Relaxed structures from a DFT study of interstitial Mg in SnO (P4/nmm)

They can include metastable forms and reference structures, such as a clean host or a free molecule. Learned potentials proposed many of the starting structures, and made any amorphous part.

A periodic cell (MgO24Sn24, charge +2), relaxed in DD-RSH-CAM:
49
Lattice="7.5891 -3.7946 4.7668 3.7946 7.5891 -4.7668 -3.7946 7.5891 4.7668" pbc="T T T"
Sn 2.373 3.302 -1.759
Sn 2.826 10.49 -1.156
Sn 2.853 6.721 -1.102
Sn 6.631 6.682 -1.129
O 2.871 4.608 -0.087
O 0.905 10.488 -0.053
O 1.086 2.787 -0.035
O 8.463 2.85 -0.016
O 10.375 4.729 -0.013
O 6.617 4.819 0.012
O 0.986 6.639 0.03
O 4.702 6.702 0.022
O 2.815 8.61 -0.022
O 2.827 12.377 0.038
O 0.88 14.236 -0.036
O 2.927 0.77 0.386
O 4.89 2.767 0.376
Mg 2.97 2.704 0.791
Sn 8.52 4.762 1.126
Sn 0.931 8.6 1.117
Sn 4.708 8.6 1.125
Sn 0.925 12.346 1.054
Sn 0.815 0.791 1.166
Sn 0.876 4.843 1.151
Sn 4.869 4.88 1.178
Sn 4.959 0.724 1.265
Sn 6.684 2.829 3.611
Sn 2.88 6.569 3.573
Sn 6.65 6.623 3.561
Sn 6.596 10.461 3.554
Sn 6.605 -0.979 3.668
Sn 2.857 2.822 3.703
Sn -0.904 6.741 3.744
Sn 2.68 10.438 3.719
O 6.584 8.565 4.633
O 4.78 2.815 4.702
O 0.956 2.883 4.714
O 2.908 4.675 4.721
O 6.669 4.721 4.694
O 4.778 6.62 4.698
O 2.905 8.456 4.737
O 4.734 -0.917 4.756
O 6.688 0.93 4.78
O 2.83 0.988 4.777
O 1.063 6.569 4.761
Sn 4.748 8.568 5.673
Sn 4.788 4.711 5.821
Sn 4.749 0.959 5.891
Sn 0.964 4.721 5.882

A periodic cell (MgO24Sn24, charge +1, net moment 1 μB), relaxed in DD-RSH-CAM:
49
Lattice="7.5891 -3.7946 4.7668 3.7946 7.5891 -4.7668 -3.7946 7.5891 4.7668" pbc="T T T"
Sn 2.9 10.454 -1.175
Sn 6.663 6.612 -1.051
Sn 2.865 6.49 -0.949
O 0.98 10.45 -0.21
O 2.838 8.525 0.025
O 2.822 12.373 0.045
O 6.654 4.74 0.09
O 10.421 4.695 0.098
O 4.78 6.636 0.106
O 8.569 6.637 0.072
O 0.916 6.656 0.089
O 0.884 14.219 0.094
Mg 2.819 2.819 0.333
O 4.81 2.814 0.394
O 2.834 4.806 0.421
O 2.816 0.842 0.481
O 0.842 2.831 0.466
Sn 0.922 8.592 0.947
Sn 0.905 12.288 0.974
Sn 4.738 8.564 1.146
Sn 8.55 4.721 1.177
Sn 4.837 4.816 1.324
Sn 0.818 0.824 1.389
Sn 4.852 0.829 1.369
Sn 0.827 4.848 1.365
Sn -1.036 10.379 2.404
Sn 6.686 6.664 3.389
Sn 6.713 2.758 3.585
Sn 2.745 6.69 3.592
Sn 6.657 10.522 3.596
Sn 2.827 2.831 3.67
Sn 6.771 -0.961 3.842
Sn -0.967 6.795 3.833
Sn 2.701 10.431 3.798
O 6.672 4.723 4.485
O 4.739 6.656 4.461
O 6.662 8.568 4.507
O 4.75 2.877 4.7
O 2.864 4.763 4.723
O 4.738 10.402 4.747
O 2.858 0.975 4.773
O 0.963 2.871 4.782
O 2.87 8.488 4.848
O 6.644 0.989 4.851
O 0.969 6.645 4.859
Sn 4.797 4.791 5.592
Sn 4.822 8.501 5.665
Sn 4.743 0.971 5.912
Sn 0.942 4.748 5.93

A periodic cell (MgO24Sn24), relaxed in DD-RSH-CAM:
49
Lattice="7.5891 -3.7946 4.7668 3.7946 7.5891 -4.7668 -3.7946 7.5891 4.7668" pbc="T T T"
Sn 2.924 10.452 -1.169
Sn 2.875 6.48 -0.951
Sn 6.652 6.603 -1.033
O 1.022 10.449 -0.232
O 2.862 8.525 0.023
O 6.64 8.544 0.021
O 4.763 10.452 0.049
O 6.639 4.743 0.112
O 10.428 4.701 0.112
O 0.926 6.629 0.071
O 4.78 6.627 0.13
O 8.559 6.629 0.087
O 0.905 14.248 0.065
Mg 2.818 2.818 0.197
O 4.81 2.821 0.425
O 2.841 4.804 0.444
O 2.831 0.846 0.493
O 0.844 2.831 0.479
Sn 0.923 8.584 0.946
Sn 0.91 12.3 0.963
Sn 8.548 4.715 1.182
Sn 4.734 8.556 1.167
Sn 0.841 0.83 1.39
Sn 4.846 0.841 1.381
Sn 0.841 4.839 1.373
Sn 4.822 4.803 1.356
Sn -1.007 10.397 2.286
Sn 6.677 6.663 3.469
Sn 6.715 2.733 3.58
Sn 2.725 6.7 3.59
Sn 6.659 10.55 3.58
Sn 2.817 2.822 3.673
Sn 6.777 -0.963 3.847
Sn -0.952 6.804 3.823
Sn 2.688 10.441 3.797
O 6.665 4.67 4.474
O 4.687 6.662 4.458
O 6.662 8.623 4.484
O 4.73 2.847 4.698
O 2.837 4.757 4.713
O 4.733 10.437 4.73
O -0.946 4.776 4.804
O 2.842 8.509 4.83
O 6.638 0.98 4.867
O 0.971 6.65 4.878
Sn 4.788 4.784 5.608
Sn 4.818 8.516 5.672
Sn 4.733 0.969 5.919
Sn 0.948 4.75 5.938

A periodic cell (MgO24Sn24, charge +1, net moment 1 μB), relaxed in DD-RSH-CAM:
49
Lattice="7.5891 -3.7946 4.7668 3.7946 7.5891 -4.7668 -3.7946 7.5891 4.7668" pbc="T T T"
Sn 2.9 10.438 -1.173
Sn 6.657 6.608 -1.048
Sn 2.861 6.493 -0.939
O 0.973 10.441 -0.22
O 2.841 8.525 0.029
O 2.818 12.361 0.041
O 6.652 4.74 0.096
O 10.427 4.696 0.084
O 4.78 6.635 0.11
O 8.567 6.632 0.066
O 0.912 6.656 0.092
O 0.889 14.215 0.076
Mg 2.815 2.826 0.322
O 4.805 2.82 0.4
O 2.83 4.813 0.438
O 2.812 0.85 0.454
O 0.84 2.836 0.461
Sn 0.903 12.289 0.933
Sn 0.917 8.59 0.968
Sn 4.737 8.562 1.149
Sn 8.553 4.721 1.172
Sn 4.836 4.819 1.336
Sn 0.815 0.825 1.377
Sn 4.841 0.828 1.367
Sn 0.818 4.848 1.371
Sn -1.005 10.481 2.391
Sn 6.672 6.646 3.395
Sn 6.697 2.765 3.6
Sn 2.75 6.679 3.593
Sn 6.653 10.526 3.573
Sn 2.828 2.831 3.672
Sn 6.765 -0.953 3.836
Sn -0.961 6.797 3.817
Sn 2.692 10.438 3.8
O 6.658 4.72 4.513
O 4.731 6.66 4.477
O 6.657 8.572 4.478
O 4.74 2.872 4.712
O 2.855 4.766 4.724
O 4.736 10.407 4.737
O 2.853 0.964 4.769
O 0.966 2.865 4.787
O 6.634 0.989 4.856
O 0.961 6.642 4.855
O 2.863 8.496 4.851
Sn 4.789 4.79 5.643
Sn 4.816 8.509 5.651
Sn 4.733 0.967 5.91
Sn 0.943 4.744 5.928
